Relaxed structures: Ag4OS

In Ag4OS, one O atom in 4 was replaced by N or F. All runs used one cell of 24 atoms, in which the atoms and the lattice relaxed.

N substituting for O in Ag4OS (P-43m), 1 in 4, relaxed in PBEsol:
{"group": "I-43m", "cell": {"a": 9.977}, "sites": [["Ag", "8c", 0.1154, 0.1154, 0.8846], ["Ag", "24g", 0.1176, 0.1176, 0.379], ["N", "2a", 0, 0, 0], ["O", "6b", 0, 0, 0.5], ["S", "8c", 0.2484, 0.2484, 0.7516]]}

F substituting for O in Ag4OS (P-43m), 1 in 4, relaxed in PBEsol:
{"group": "I-43m", "cell": {"a": 10.091}, "sites": [["Ag", "8c", 0.127, 0.127, 0.873], ["Ag", "24g", 0.1058, 0.1058, 0.3625], ["F", "2a", 0, 0, 0], ["O", "6b", 0, 0, 0.5], ["S", "8c", 0.2391, 0.2391, 0.2391]]}
